Magnetic moments of GdCoSn4 (Pmma)

The starting structure is that of PrCoAl4 (Pmma), with Pr replaced by Gd, and Al replaced by Sn.

VASP relaxed the atoms and the lattice in PBE+U, with PBE PAW potentials (Co, Sn_d, Gd), a 520 eV cutoff, Gaussian smearing of 0.1 eV, U = 6 eV on Gd f and 3×6×4 k-points along the computed cell's own vectors. The spins are collinear and spin–orbit coupling is left out, so no moment has an orbital part. An atom's moment is the part within a sphere round it, so the atoms' moments needn't add up to the cell's. In a test, a search of spin orders like the one below ended with antiparallel spins for three in four known antiferromagnets, and with parallel ones for seven in eight ferromagnets.

Computing times, on virtual CPUs of a shared server
Method | k-points | Work | Runs | Total CPU time
PBE+U (VASP) | 3×6×4 | 1 cell of 12 atoms, relaxed | 7 | 21 h
A total includes any relaxation, mostly from another method's geometry, and further runs for band edges, spin states, other properties or references, whose cells and meshes can differ.

A machine-learned potential finds that the relaxed structure, once disturbed, distorts and gains about 108 meV per atom or more. The atoms moved far, or the cell changed much in shape, as it relaxed. So its bonds may not be those of the starting structure. The PBE+U formation energy is against the pure elements, each relaxed by the same method, and has no fitted corrections. In a test on known compounds, such values lay typically 0.05 eV per atom from measured enthalpies, and over 0.18 in one case of ten. It doesn't show whether the crystal is stable against other compounds.

The crystal is orthorhombic (Pmma). Its 12-atom cell in extended XYZ format, in Å:
12
Lattice="9.5923 0 0 0 4.1084 0 0 0 7.3863" pbc="T T T"
Co 7.194 0 4.668
Co 2.398 0 2.718
Sn 0 0 3.693
Sn 4.796 0 3.693
Sn 2.398 2.054 4.36
Sn 5.643 2.054 5.971
Sn 8.746 2.054 5.971
Sn 0.846 2.054 1.415
Sn 3.95 2.054 1.415
Sn 7.194 2.054 3.027
Gd 2.398 0 6.759
Gd 7.194 0 0.628

Spin moments in μB, in the same order of atoms:
PBE+U: 0.06 0.06 −0.01 −0.01 −0.01 −0.01 −0.01 −0.01 −0.01 −0.01 6.97 6.97

Property | Method and value
Net spin moment of the 12-atom cell | PBE+U gives 14.80 μB
Formation energy | PBE+U gives −0.147 eV/atom
Volume | PBE+U gives 24.26 Å³ per atom

In PBE+U the state given has parallel spins, and no gap or one of under 0.1 eV. Its spins started with sizes of 2.5 μB on Co and 7 μB on Gd. The crystal was first relaxed from a start with the spin of Gd opposed to those of the 3d metals, and two other patterns of signs were then tried at that geometry. The first state is the one given. The nearest other had antiparallel spins that cancel, and lay 2 meV per atom of Gd above it. So small a difference leaves the true order open. The relaxation kept the symmetry of the atoms and their starting spins. Any distortions of under 0.02 Å were then averaged out.